Relaxed structures: AlN

In AlN, one Al atom in 36 was replaced by Cr, Pd or Ag. All runs used one cell of 72 atoms, in which the atoms and the lattice relaxed.

Cr substituting for Al in AlN (P63mc), 1 in 36, spin-polarized, relaxed in r2SCAN:
{"group": "P3m1", "cell": {"a": 9.339, "c": 9.954}, "sites": [["Al", "1a", 0, 0, 0.5017], ["Al", "1b", "1/3", "2/3", 0.0004], ["Al", "1b", "1/3", "2/3", 0.5011], ["Al", "1c", "2/3", "1/3", 0.0006], ["Al", "1c", "2/3", "1/3", 0.501], ["Al", "3d", 0.1109, 0.5555, 0.7511], ["Al", "3d", 0.1114, 0.5557, 0.251], ["Al", "3d", 0.1115, 0.223, 0.2508], ["Al", "3d", 0.1123, 0.2246, 0.7498], ["Al", "3d", 0.4445, 0.2222, 0.7507], ["Al", "3d", 0.4446, 0.2223, 0.251], ["Al", "6e", 0.3337, 0.0002, 0.5005], ["Al", "6e", 0.3348, 0.0004, 0.0015], ["Cr", "1a", 0, 0, 0.9962], ["N", "1a", 0, 0, 0.1938], ["N", "1a", 0, 0, 0.6949], ["N", "1b", "1/3", "2/3", 0.1916], ["N", "1b", "1/3", "2/3", 0.6921], ["N", "1c", "2/3", "1/3", 0.1916], ["N", "1c", "2/3", "1/3", 0.6918], ["N", "3d", 0.1109, 0.5554, 0.9418], ["N", "3d", 0.111, 0.222, 0.4423], ["N", "3d", 0.1114, 0.5557, 0.4417], ["N", "3d", 0.1163, 0.2326, 0.94], ["N", "3d", 0.4446, 0.2223, 0.9418], ["N", "3d", 0.4447, 0.2223, 0.4417], ["N", "6e", 0.3336, 0.0001, 0.1923], ["N", "6e", 0.334, 0.0004, 0.6911]]}

Cr substituting for Al in AlN (P63mc), 1 in 36, spin-polarized, relaxed in PBEsol:
{"group": "P3m1", "cell": {"a": 9.357, "c": 9.96}, "sites": [["Al", "1a", 0, 0, 0.5015], ["Al", "1b", "1/3", "2/3", 0.0004], ["Al", "1b", "1/3", "2/3", 0.5011], ["Al", "1c", "2/3", "1/3", 0.0005], ["Al", "1c", "2/3", "1/3", 0.5009], ["Al", "3d", 0.111, 0.5555, 0.7511], ["Al", "3d", 0.1114, 0.5557, 0.2509], ["Al", "3d", 0.1115, 0.223, 0.2502], ["Al", "3d", 0.1121, 0.2241, 0.75], ["Al", "3d", 0.4445, 0.2222, 0.7506], ["Al", "3d", 0.4446, 0.2223, 0.2509], ["Al", "6e", 0.3336, 0.0001, 0.5003], ["Al", "6e", 0.3347, 0.0006, 0.0014], ["Cr", "1a", 0, 0, 0.9966], ["N", "1a", 0, 0, 0.1922], ["N", "1a", 0, 0, 0.6944], ["N", "1b", "1/3", "2/3", 0.1918], ["N", "1b", "1/3", "2/3", 0.6923], ["N", "1c", "2/3", "1/3", 0.1918], ["N", "1c", "2/3", "1/3", 0.6919], ["N", "3d", 0.1108, 0.5554, 0.942], ["N", "3d", 0.1109, 0.2218, 0.442], ["N", "3d", 0.1114, 0.5557, 0.4419], ["N", "3d", 0.1152, 0.2304, 0.9407], ["N", "3d", 0.4447, 0.2223, 0.4418], ["N", "3d", 0.4447, 0.2223, 0.9418], ["N", "6e", 0.3337, 0.0001, 0.1924], ["N", "6e", 0.3338, 0.0003, 0.6913]]}

Cr substituting for Al in AlN (P63mc), 1 in 36, spin-polarized, relaxed in r2SCAN+rVV10:
{"group": "P3m1", "cell": {"a": 9.329, "c": 9.941}, "sites": [["Al", "1a", 0, 0, 0.5018], ["Al", "1b", "1/3", "2/3", 0.0004], ["Al", "1b", "1/3", "2/3", 0.5011], ["Al", "1c", "2/3", "1/3", 0.0006], ["Al", "1c", "2/3", "1/3", 0.5009], ["Al", "3d", 0.1109, 0.5555, 0.7511], ["Al", "3d", 0.1114, 0.5557, 0.2509], ["Al", "3d", 0.1115, 0.2229, 0.2507], ["Al", "3d", 0.1123, 0.2246, 0.7498], ["Al", "3d", 0.4445, 0.2222, 0.7507], ["Al", "3d", 0.4446, 0.2223, 0.251], ["Al", "6e", 0.3337, 0.0002, 0.5004], ["Al", "6e", 0.3349, 0.0004, 0.0015], ["Cr", "1a", 0, 0, 0.996], ["N", "1a", 0, 0, 0.1936], ["N", "1a", 0, 0, 0.6949], ["N", "1b", "1/3", "2/3", 0.1916], ["N", "1b", "1/3", "2/3", 0.6922], ["N", "1c", "2/3", "1/3", 0.1916], ["N", "1c", "2/3", "1/3", 0.6918], ["N", "3d", 0.1109, 0.5554, 0.9419], ["N", "3d", 0.111, 0.222, 0.4423], ["N", "3d", 0.1114, 0.5557, 0.4417], ["N", "3d", 0.1163, 0.2325, 0.94], ["N", "3d", 0.4446, 0.2223, 0.9418], ["N", "3d", 0.4447, 0.2223, 0.4417], ["N", "6e", 0.3336, 0.0001, 0.1923], ["N", "6e", 0.334, 0.0004, 0.6911]]}

Pd substituting for Al in AlN (P63mc), 1 in 36, spin-polarized, relaxed in r2SCAN:
{"group": "P3m1", "cell": {"a": 9.346, "c": 9.999}, "sites": [["Al", "1a", 0, 0, 0.4994], ["Al", "1b", "1/3", "2/3", 0.0003], ["Al", "1b", "1/3", "2/3", 0.5011], ["Al", "1c", "2/3", "1/3", 0.0007], ["Al", "1c", "2/3", "1/3", 0.501], ["Al", "3d", 0.1108, 0.5554, 0.7512], ["Al", "3d", 0.1115, 0.5558, 0.2509], ["Al", "3d", 0.1121, 0.2243, 0.7468], ["Al", "3d", 0.1126, 0.2252, 0.2542], ["Al", "3d", 0.4445, 0.2222, 0.251], ["Al", "3d", 0.4446, 0.2223, 0.7506], ["Al", "6e", 0.3346, 0.0005, 0.5009], ["Al", "6e", 0.3361, 0.0008, 0.0017], ["N", "1a", 0, 0, 0.2128], ["N", "1a", 0, 0, 0.6916], ["N", "1b", "1/3", "2/3", 0.1911], ["N", "1b", "1/3", "2/3", 0.6919], ["N", "1c", "2/3", "1/3", 0.1912], ["N", "1c", "2/3", "1/3", 0.6916], ["N", "3d", 0.1109, 0.5554, 0.9416], ["N", "3d", 0.1115, 0.5557, 0.441], ["N", "3d", 0.1121, 0.2242, 0.4443], ["N", "3d", 0.122, 0.2441, 0.9344], ["N", "3d", 0.4447, 0.2223, 0.9416], ["N", "3d", 0.4448, 0.2224, 0.4411], ["N", "6e", 0.0001, 0.3334, 0.192], ["N", "6e", 0.335, 0.001, 0.6903], ["Pd", "1a", 0, 0, 0.0018]]}

Pd substituting for Al in AlN (P63mc), 1 in 36, spin-polarized, relaxed in PBEsol:
{"group": "P3m1", "cell": {"a": 9.363, "c": 10.007}, "sites": [["Al", "1a", 0, 0, 0.4986], ["Al", "1b", "1/3", "2/3", 0.0003], ["Al", "1b", "1/3", "2/3", 0.5011], ["Al", "1c", "2/3", "1/3", 0.0007], ["Al", "1c", "2/3", "1/3", 0.501], ["Al", "3d", 0.1108, 0.5554, 0.7512], ["Al", "3d", 0.1115, 0.5558, 0.2508], ["Al", "3d", 0.1118, 0.2236, 0.7467], ["Al", "3d", 0.1127, 0.2253, 0.2537], ["Al", "3d", 0.4445, 0.2223, 0.251], ["Al", "3d", 0.4446, 0.2223, 0.7506], ["Al", "6e", 0.3346, 0.0005, 0.5008], ["Al", "6e", 0.3358, 0.0011, 0.0017], ["N", "1a", 0, 0, 0.2122], ["N", "1a", 0, 0, 0.6906], ["N", "1b", "1/3", "2/3", 0.1912], ["N", "1b", "1/3", "2/3", 0.692], ["N", "1c", "2/3", "1/3", 0.1914], ["N", "1c", "2/3", "1/3", 0.6917], ["N", "3d", 0.1108, 0.5554, 0.9418], ["N", "3d", 0.1115, 0.5557, 0.4411], ["N", "3d", 0.1121, 0.2242, 0.444], ["N", "3d", 0.1211, 0.2422, 0.9348], ["N", "3d", 0.4448, 0.2224, 0.4412], ["N", "3d", 0.4448, 0.2224, 0.9417], ["N", "6e", 0, 0.3335, 0.1921], ["N", "6e", 0.3349, 0.0009, 0.6905], ["Pd", "1a", 0, 0, 0.0026]]}

Pd substituting for Al in AlN (P63mc), 1 in 36, spin-polarized, relaxed in r2SCAN+rVV10:
{"group": "P3m1", "cell": {"a": 9.336, "c": 9.986}, "sites": [["Al", "1a", 0, 0, 0.4993], ["Al", "1b", "1/3", "2/3", 0.0003], ["Al", "1b", "1/3", "2/3", 0.5011], ["Al", "1c", "2/3", "1/3", 0.0007], ["Al", "1c", "2/3", "1/3", 0.501], ["Al", "3d", 0.1108, 0.5554, 0.7512], ["Al", "3d", 0.1115, 0.5558, 0.2509], ["Al", "3d", 0.1121, 0.2242, 0.7468], ["Al", "3d", 0.1126, 0.2252, 0.2542], ["Al", "3d", 0.4445, 0.2222, 0.251], ["Al", "3d", 0.4445, 0.2223, 0.7506], ["Al", "6e", 0.3346, 0.0005, 0.5009], ["Al", "6e", 0.3361, 0.0008, 0.0017], ["N", "1a", 0, 0, 0.2127], ["N", "1a", 0, 0, 0.6916], ["N", "1b", "1/3", "2/3", 0.1911], ["N", "1b", "1/3", "2/3", 0.6919], ["N", "1c", "2/3", "1/3", 0.1912], ["N", "1c", "2/3", "1/3", 0.6916], ["N", "3d", 0.1109, 0.5554, 0.9416], ["N", "3d", 0.1115, 0.5557, 0.441], ["N", "3d", 0.1121, 0.2242, 0.4443], ["N", "3d", 0.122, 0.244, 0.9345], ["N", "3d", 0.4447, 0.2223, 0.9417], ["N", "3d", 0.4448, 0.2224, 0.4411], ["N", "6e", 0.0001, 0.3334, 0.192], ["N", "6e", 0.335, 0.001, 0.6903], ["Pd", "1a", 0, 0, 0.0018]]}

Ag substituting for Al in AlN (P63mc), 1 in 36, spin-polarized, relaxed in r2SCAN:
{"group": "P3m1", "cell": {"a": 9.358, "c": 9.996}, "sites": [["Ag", "1a", 0, 0, 0.9993], ["Al", "1a", 0, 0, 0.5006], ["Al", "1b", "1/3", "2/3", 0.5012], ["Al", "1b", "1/3", "2/3", 0.9998], ["Al", "1c", "2/3", "1/3", 0.0004], ["Al", "1c", "2/3", "1/3", 0.5011], ["Al", "3d", 0.1107, 0.5554, 0.7511], ["Al", "3d", 0.1116, 0.5558, 0.2508], ["Al", "3d", 0.1129, 0.2257, 0.7474], ["Al", "3d", 0.1133, 0.2265, 0.2541], ["Al", "3d", 0.4445, 0.2222, 0.7505], ["Al", "3d", 0.4447, 0.2224, 0.251], ["Al", "6e", 0.3349, 0.0007, 0.5007], ["Al", "6e", 0.3365, 0.0008, 0.0018], ["N", "1a", 0, 0, 0.2152], ["N", "1a", 0, 0, 0.6936], ["N", "1b", "1/3", "2/3", 0.191], ["N", "1b", "1/3", "2/3", 0.692], ["N", "1c", "2/3", "1/3", 0.1911], ["N", "1c", "2/3", "1/3", 0.6917], ["N", "3d", 0.1108, 0.5554, 0.9415], ["N", "3d", 0.1116, 0.5558, 0.4409], ["N", "3d", 0.1119, 0.2238, 0.4443], ["N", "3d", 0.1263, 0.2526, 0.9338], ["N", "3d", 0.4446, 0.2223, 0.9417], ["N", "3d", 0.4449, 0.2225, 0.441], ["N", "6e", 0.3336, 0.0001, 0.1923], ["N", "6e", 0.3352, 0.0012, 0.6898]]}

Ag substituting for Al in AlN (P63mc), 1 in 36, spin-polarized, relaxed in PBEsol:
{"group": "P3m1", "cell": {"a": 9.375, "c": 10.003}, "sites": [["Ag", "1a", 0, 0, 0.9995], ["Al", "1a", 0, 0, 0.5], ["Al", "1b", "1/3", "2/3", 0.5012], ["Al", "1b", "1/3", "2/3", 0.9998], ["Al", "1c", "2/3", "1/3", 0.0003], ["Al", "1c", "2/3", "1/3", 0.5011], ["Al", "3d", 0.1107, 0.5554, 0.7512], ["Al", "3d", 0.1116, 0.5558, 0.2508], ["Al", "3d", 0.1126, 0.2252, 0.7474], ["Al", "3d", 0.1131, 0.2263, 0.2536], ["Al", "3d", 0.4445, 0.2223, 0.7504], ["Al", "3d", 0.4448, 0.2224, 0.251], ["Al", "6e", 0.3348, 0.0006, 0.5006], ["Al", "6e", 0.3363, 0.001, 0.0018], ["N", "1a", 0, 0, 0.2141], ["N", "1a", 0, 0, 0.6928], ["N", "1b", "1/3", "2/3", 0.1911], ["N", "1b", "1/3", "2/3", 0.6922], ["N", "1c", "2/3", "1/3", 0.1912], ["N", "1c", "2/3", "1/3", 0.6918], ["N", "3d", 0.1108, 0.5554, 0.9417], ["N", "3d", 0.1116, 0.5558, 0.4411], ["N", "3d", 0.1119, 0.2238, 0.4442], ["N", "3d", 0.1254, 0.2508, 0.9344], ["N", "3d", 0.4448, 0.2224, 0.9417], ["N", "3d", 0.445, 0.2225, 0.4412], ["N", "6e", 0.3337, 0.0001, 0.1925], ["N", "6e", 0.3351, 0.0011, 0.69]]}

Ag substituting for Al in AlN (P63mc), 1 in 36, spin-polarized, relaxed in r2SCAN+rVV10:
{"group": "P3m1", "cell": {"a": 9.348, "c": 9.982}, "sites": [["Ag", "1a", 0, 0, 0.9991], ["Al", "1a", 0, 0, 0.5007], ["Al", "1b", "1/3", "2/3", 0.5012], ["Al", "1b", "1/3", "2/3", 0.9998], ["Al", "1c", "2/3", "1/3", 0.0004], ["Al", "1c", "2/3", "1/3", 0.5011], ["Al", "3d", 0.1107, 0.5553, 0.7512], ["Al", "3d", 0.1117, 0.5558, 0.2508], ["Al", "3d", 0.1128, 0.2257, 0.7475], ["Al", "3d", 0.1132, 0.2265, 0.254], ["Al", "3d", 0.4445, 0.2222, 0.7505], ["Al", "3d", 0.4447, 0.2224, 0.251], ["Al", "6e", 0.3349, 0.0007, 0.5007], ["Al", "6e", 0.3365, 0.0008, 0.0018], ["N", "1a", 0, 0, 0.2149], ["N", "1a", 0, 0, 0.6937], ["N", "1b", "1/3", "2/3", 0.191], ["N", "1b", "1/3", "2/3", 0.692], ["N", "1c", "2/3", "1/3", 0.1911], ["N", "1c", "2/3", "1/3", 0.6917], ["N", "3d", 0.1108, 0.5554, 0.9416], ["N", "3d", 0.1116, 0.5558, 0.4409], ["N", "3d", 0.1118, 0.2237, 0.4443], ["N", "3d", 0.1263, 0.2525, 0.9339], ["N", "3d", 0.4447, 0.2223, 0.9417], ["N", "3d", 0.445, 0.2225, 0.441], ["N", "6e", 0.3336, 0.0001, 0.1924], ["N", "6e", 0.3352, 0.0012, 0.6899]]}
